Relaxed structures: FeAl5

One point defect at a time was put into FeAl5: Al vacancy (site 3 of 4); Al vacancy (site 4 of 4); Fe interstitial. The perfect cell has 36 atoms. Its lattice was held, and the atoms relaxed.

FeAl5 (P21/m), relaxed in r2SCAN:
{"group": "P2_1/m", "cell": {"a": 3.06, "b": 8.275, "c": 6.976, "beta": 90.0}, "sites": [["Al", "2a", 0, 0, 0], ["Al", "2e", 0.0003, 0.25, 0.4536], ["Al", "2e", 0.4999, 0.75, 0.8956], ["Al", "4f", 0.4999, 0.0432, 0.6844], ["Fe", "2e", 0, 0.25, 0.8133]]}

FeAl5 (P21/m), relaxed in PBEsol:
{"group": "P2_1/m", "cell": {"a": 3.107, "b": 8.257, "c": 6.943, "beta": 90.0}, "sites": [["Al", "2a", 0, 0, 0], ["Al", "2e", 0.0004, 0.25, 0.4522], ["Al", "2e", 0.4999, 0.25, 0.1024], ["Al", "4f", 0.4999, 0.0446, 0.6845], ["Fe", "2e", 0, 0.75, 0.1871]]}

A neutral Al vacancy (site 3 of 4) in FeAl5 (P21/m), 36-atom cell, relaxed in r2SCAN:
35
Lattice="0 -3.0596 -6.9762 -8.2752 0 0 0 6.1193 -6.9762" pbc="T T T"
Fe -6.206 3.108 -12.593
Al -7.863 1.546 -11.715
Al -4.55 1.546 -11.715
Al -2.069 3.043 -10.818
Al -6.206 -0.035 -10.092
Al -6.206 3.183 -10.064
Al -3.738 4.584 -9.264
Al -0.4 4.584 -9.264
Al -3.777 1.553 -9.154
Al -0.361 1.553 -9.154
Fe -2.069 0.014 -8.279
Fe -2.069 3.081 -8.263
Al -6.206 -1.509 -7.648
Al -6.206 1.511 -7.644
Al -8.154 3.177 -7.019
Al -4.259 3.177 -7.019
Al -8.159 5.998 -7.044
Al -4.254 5.998 -7.044
Al -4.095 0.009 -6.943
Al -0.043 0.009 -6.943
Al -2.069 -1.634 -6.337
Al -2.069 1.639 -6.28
Al -2.069 4.59 -6.24
Fe -6.206 -0.007 -5.669
Fe -6.206 3.014 -5.588
Al -7.941 -1.55 -4.818
Al -4.471 -1.55 -4.818
Al -7.919 1.529 -4.76
Al -4.494 1.529 -4.76
Al -2.069 0.001 -3.885
Al -2.069 3.076 -3.807
Al -6.206 -0.095 -3.113
Al -3.756 1.513 -2.192
Al -0.381 1.513 -2.192
Fe -2.069 -0.035 -1.316

A neutral Al vacancy (site 3 of 4) in FeAl5 (P21/m), 36-atom cell, relaxed in PBEsol:
35
Lattice="0 -3.1072 -6.9435 -8.2575 0 0 0 6.2144 -6.9435" pbc="T T T"
Fe -6.193 3.151 -12.523
Al -7.835 1.569 -11.655
Al -4.551 1.569 -11.655
Al -2.064 3.077 -10.776
Al -6.193 -0.036 -10.032
Al -6.193 3.241 -9.997
Al -3.716 4.655 -9.23
Al -0.412 4.655 -9.23
Al -3.76 1.575 -9.103
Al -0.368 1.575 -9.103
Fe -2.064 0.017 -8.237
Fe -2.064 3.134 -8.23
Al -6.193 -1.53 -7.6
Al -6.193 1.535 -7.598
Al -8.122 3.244 -7.001
Al -4.265 3.244 -7.001
Al -8.121 6.069 -7.029
Al -4.265 6.069 -7.029
Al -4.083 0.014 -6.901
Al -0.046 0.014 -6.901
Al -2.064 -1.67 -6.321
Al -2.064 1.676 -6.261
Al -2.064 4.661 -6.222
Fe -6.193 -0.007 -5.638
Fe -6.193 3.066 -5.553
Al -7.916 -1.581 -4.804
Al -4.47 -1.581 -4.804
Al -7.892 1.559 -4.735
Al -4.494 1.559 -4.735
Al -2.064 0.014 -3.875
Al -2.064 3.124 -3.791
Al -6.193 -0.104 -3.081
Al -3.739 1.539 -2.172
Al -0.39 1.539 -2.172
Fe -2.064 -0.043 -1.313

A neutral Al vacancy (site 4 of 4) in FeAl5 (P21/m), 36-atom cell, relaxed in r2SCAN:
35
Lattice="0 -3.0596 -6.9762 -8.2752 0 0 0 6.1193 -6.9762" pbc="T T T"
Al -4.132 3.056 -13.944
Fe -6.177 3.019 -12.677
Al -7.899 1.519 -11.747
Al -4.493 1.534 -11.744
Al -2.046 3.105 -10.794
Al -6.333 3.147 -10.208
Al -6.176 -0.018 -10.144
Al -3.737 1.529 -9.191
Al -0.361 1.503 -9.161
Al -3.792 4.596 -9.179
Al -0.35 4.635 -9.168
Fe -2.046 -0.015 -8.253
Fe -2.051 3.072 -8.272
Al -6.195 -1.541 -7.699
Al -6.208 1.533 -7.733
Al -6.207 4.607 -7.702
Al -4.134 0.013 -6.988
Al -8.264 3.076 -6.982
Al -4.122 3.055 -6.971
Al -0.007 -2.979 -6.852
Al -8.27 -0.093 -6.869
Al -2.049 1.524 -6.253
Al -2.123 -1.528 -6.183
Al -2.058 4.596 -6.241
Fe -6.172 0.053 -5.733
Fe -6.192 3.061 -5.691
Al -4.546 -1.52 -4.792
Al -7.901 1.538 -4.793
Al -4.493 1.519 -4.769
Al -2.079 -0.033 -3.822
Al -2.038 3.049 -3.819
Al -6.363 -0.115 -3.28
Al -3.756 1.529 -2.207
Al -0.35 1.513 -2.207
Fe -2.062 0.006 -1.276

A neutral Al vacancy (site 4 of 4) in FeAl5 (P21/m), 36-atom cell, relaxed in PBEsol:
35
Lattice="0 -3.1072 -6.9435 -8.2575 0 0 0 6.2144 -6.9435" pbc="T T T"
Fe -6.16 3.064 -12.616
Al -7.876 1.541 -11.69
Al -4.492 1.557 -11.69
Al -2.005 3.156 -10.756
Al -6.333 3.212 -10.161
Al -6.161 -0.016 -10.087
Al -3.715 1.558 -9.151
Al -0.367 1.514 -9.107
Al -3.77 4.667 -9.145
Al -0.355 4.714 -9.115
Fe -2.046 -0.02 -8.216
Fe -2.042 3.123 -8.242
Al -6.202 1.553 -7.684
Al -6.199 4.684 -7.653
Al -6.183 -1.567 -7.648
Al -4.131 0.018 -6.963
Al -8.246 3.121 -6.95
Al -4.118 3.105 -6.947
Al -4.124 6.2 -6.942
Al -0.018 -3.006 -6.793
Al -0.006 -0.111 -6.811
Al -2.134 -1.551 -6.173
Al -2.047 1.551 -6.244
Al -2.053 4.662 -6.228
Fe -6.156 0.05 -5.7
Fe -6.183 3.109 -5.66
Al -4.542 -1.546 -4.778
Al -4.491 1.543 -4.75
Al -7.878 1.561 -4.77
Al -2.05 -0.032 -3.816
Al -2.036 3.092 -3.807
Al -6.351 -0.119 -3.257
Al -3.739 1.546 -2.198
Al -0.353 1.542 -2.187
Fe -2.055 0.007 -1.275

A neutral Fe interstitial in FeAl5 (P21/m), 36-atom cell, relaxed in r2SCAN:
37
Lattice="0 -3.0596 -6.9762 -8.2752 0 0 0 6.1193 -6.9762" pbc="T T T"
Al -8.269 2.988 -13.867
Al -4.097 3.05 -13.815
Fe -6.224 3.029 -12.633
Al -7.726 1.196 -11.784
Al -4.594 1.475 -11.67
Fe -0.558 3.077 -11.424
Al -2.67 3.081 -10.689
Al -6.532 3.073 -10.169
Al -6.145 -0.114 -10.041
Al -0.506 1.607 -9.324
Al -0.425 4.551 -9.252
Al -3.763 1.403 -9.078
Al -3.854 4.705 -9.068
Fe -2.013 -0.038 -8.231
Fe -2.116 3.081 -8.198
Al -6.105 1.577 -7.799
Al -6.189 4.558 -7.688
Al -6.172 -1.542 -7.597
Al -8.185 0.149 -7.112
Al -8.229 2.971 -7.08
Al -4.041 -0.06 -6.884
Al -4.082 3.092 -6.905
Al -2.017 1.524 -6.213
Al -1.972 -1.601 -6.116
Al -2.02 4.621 -6.063
Fe -6.118 0.131 -5.725
Fe -6.124 2.949 -5.691
Al -7.702 -1.2 -4.85
Al -7.926 1.529 -4.763
Al -4.633 -1.496 -4.701
Al -4.399 1.53 -4.718
Al -2.108 -0.041 -3.775
Al -2.099 2.964 -3.765
Al -6.154 0.1 -3.067
Al -0.334 1.458 -2.159
Al -3.76 1.491 -2.113
Fe -2.046 -0.026 -1.263

A neutral Fe interstitial in FeAl5 (P21/m), 36-atom cell, relaxed in PBEsol:
37
Lattice="0 -3.1072 -6.9435 -8.2575 0 0 0 6.2144 -6.9435" pbc="T T T"
Al -4.086 3.053 -13.731
Fe -6.207 2.889 -12.576
Al -7.765 1.182 -11.697
Al -4.56 1.443 -11.584
Fe -0.543 3.15 -11.374
Al -2.685 3.18 -10.671
Al -6.507 3.056 -10.14
Al -6.153 -0.125 -9.96
Al -0.569 1.663 -9.281
Al -0.419 4.623 -9.268
Al -3.865 4.796 -9.059
Al -3.711 1.448 -9.028
Fe -2.006 -0.047 -8.179
Fe -2.11 3.173 -8.157
Al -6.084 1.648 -7.779
Al -6.179 4.598 -7.698
Al -6.146 -1.574 -7.418
Al -8.147 0.172 -7.084
Al -8.216 3.04 -7.042
Al -4.075 3.168 -6.873
Al -8.238 6.097 -6.876
Al -4.033 -0.036 -6.829
Al -2.012 1.556 -6.206
Al -1.946 -1.63 -6.109
Al -2.013 4.695 -6.016
Fe -6.104 0.289 -5.693
Fe -6.124 3.011 -5.665
Al -7.533 -1.299 -4.925
Al -4.728 -1.535 -4.742
Al -7.939 1.557 -4.719
Al -4.375 1.607 -4.672
Al -2.114 -0.016 -3.772
Al -2.093 2.978 -3.732
Al -6.144 0.148 -3.071
Al -3.754 1.509 -2.06
Al -0.336 1.471 -2.111
Fe -2.043 -0.046 -1.26
